Trigonal CaCr2As2 from first principles

CaCr2As2 was modelled from CaMn2As2 (P-3m1) by replacing Mn by Cr.

Our DFT code relaxed the cell in r2SCAN, with our DFT code's soft PAW datasets, plane waves to 500 eV, Gaussian smearing of 0.1 eV. A copy was also relaxed with the hybrid HSE06 (our DFT code) and PBEsol (our DFT code).

Computing times, on virtual CPUs of a shared AMD EPYC server
Method | k-points | One run
r2SCAN (our DFT code) | 11×11×5 | 82 s on 1 CPU
PBEsol (our DFT code) | 11×11×5 | 62 s on 1 CPU
SCAN (VASP) | 11×11×5 | not given
MS-B86bl (VASP) | 11×11×5 | not given
HSE06 (our DFT code) | 9×9×4 | 50 s on 8 CPUs
PBEsol+DMFT (w2dynamics) | 12×12×6 | not given
One run is the wall time to compute the 5-atom cell from scratch, at fixed geometry with those k-points, plus any analysis of its bands, orbitals and charges, which differs between methods. DMFT's k-points and times are for primitive cells, which can have fewer atoms, and one run covers its bands and all the iterations of its loop.

r2SCAN tends to overstate a metal's moments. HSE06 tends to make a metal's bands too wide and its moments too large, so a GGA is often nearer to measurement. The density of states is a broadened average over interpolated bands, and can be 20% or more from the value at the Fermi level itself. Bulk CaCr2As2 was computed with parallel spins. At its relaxed geometry under PBEsol, the lower of two antiparallel starts ends about 140 meV per magnetic atom lower, so the moment, gap and stability given are not the ground state's. That test may not hold for r2SCAN, which finds much larger moments.

The crystal is trigonal (P-3m1). Its primitive cell in extended XYZ format, in Å:
5
Lattice="-2.1261 3.6826 0 -2.1261 -3.6826 0 0 0 6.906" pbc="T T T"
Ca 0 0 0
Cr -2.126 -1.228 2.534
Cr -2.126 1.228 4.372
As -2.126 -1.228 5.095
As -2.126 1.228 1.811

Property | Method and value
Formation energy (eV/atom) | r2SCAN gives −0.671, HSE06 gives −0.685, PBEsol gives −0.271
Spin moment per atom (μB) | r2SCAN gives 1.60, HSE06 gives 1.60, PBEsol gives 1.35
Volume per atom (Å³) | r2SCAN gives 21.63, HSE06 gives 21.83, PBEsol gives 19.96
Bulk modulus (GPa) | HSE06 gives 62, PBEsol gives 57
Density of states at E_F (states/eV per atom) | r2SCAN gives 0.28, HSE06 gives 0.20, PBEsol gives 0.76

It has no band gap in r2SCAN, and the states at the Fermi level are mainly Cr d and As p. It has none in HSE06 either. Local-orbital LDA in the program CP2K disagrees on the spin moment per atom, giving 0.19 μB. Dynamical mean-field theory (PBEsol+DMFT in w2dynamics; U = 4.5 eV and J = 0.7 eV on Cr d; a static U of 2 eV on As p) describes the paramagnet at 600 K. Such results depend on U and J, and some true Mott insulators stay metals. The paramagnet is a bad metal, in which d electrons of Cr scatter too strongly to form quasiparticles, so it has no mass enhancement. It has unscreened d moments of up to 3.9 μB.

At 0 K, r2SCAN finds no imaginary vibration at the zone centre.